Crystal record: Fe2PtNi6 (C2/m)

The starting structure is a calculated one from the Alexandria database (agm003504804).

We optimised the atoms and lattice with plane-wave PBEsol in VASP, keeping the symmetry. For comparison we relaxed it with the machine-learned potential MACE-MPA-0 and r2SCAN (VASP).

Computing times, on virtual CPUs of a shared Intel Xeon server
Method | k-points | One run
PBEsol (VASP) | 10×10×5 | not given
r2SCAN (VASP) | 10×10×5 | not given
MACE-MPA-0 | n/a | under 1 s on 1 CPU
PBEsol+DMFT (w2dynamics) | 10×10×10 | 23 min on 16 CPUs
One run is the wall time to compute the 9-atom cell from scratch, at fixed geometry with those k-points, plus any analysis of its bands, orbitals and charges, which differs between methods. DMFT's k-points and times are for primitive cells, which can have fewer atoms, and one run covers its bands and all the iterations of its loop.

The density of states is a broadened average over interpolated bands, and can be 20% or more from the value at the Fermi level itself. The spins were started parallel, and another order may lie lower.

Property | PBEsol | MACE-MPA-0 | r2SCAN
Formation energy (eV/atom) | −0.079 | −0.097 | n/a
Spin moment per atom (μB) | 1.06 | n/a | 1.18
Volume per atom (Å³) | 11.17 | 11.77 | 11.44
Bulk modulus (GPa) | n/a | 209 | n/a
Density of states within 0.4 eV of E_F (states/eV per atom) | 1.07 | n/a | 0.83

It has no band gap in PBEsol, and the states at the Fermi level are mainly Ni d. Dynamical mean-field theory (PBEsol+DMFT in w2dynamics; U = 6.6 eV and J = 0.82 eV on Fe d; U = 8.5 eV and J = 0.93 eV on Ni d) describes the paramagnet at 600 K. Such results depend on U and J. The paramagnet is a bad metal, in which d electrons of Fe scatter too strongly to form quasiparticles, so it has no mass enhancement. It has unscreened d moments of up to 2.5 μB.

At 0 K, MACE-MPA-0 finds no imaginary vibration in a supercell of 36 atoms.

The crystal is monoclinic (C2/m). Its primitive cell in JSON:
{"lattice_angstrom": [[3.9763, -1.7709, -0.0038], [3.9763, 1.7709, -0.0038], [-2.4014, 0.0, 7.1394]], "species": ["Fe", "Fe", "Ni", "Ni", "Ni", "Ni", "Ni", "Ni", "Pt"], "fractional": [[0.3247, 0.3247, 0.7655], [0.6753, 0.6753, 0.2345], [0.0008, 0.0008, 0.3389], [0.9992, 0.9992, 0.6611], [0.3346, 0.3346, 0.1186], [0.6654, 0.6654, 0.8814], [0.3349, 0.3349, 0.448], [0.6651, 0.6651, 0.552], [0.0, 0.0, 0.0]]}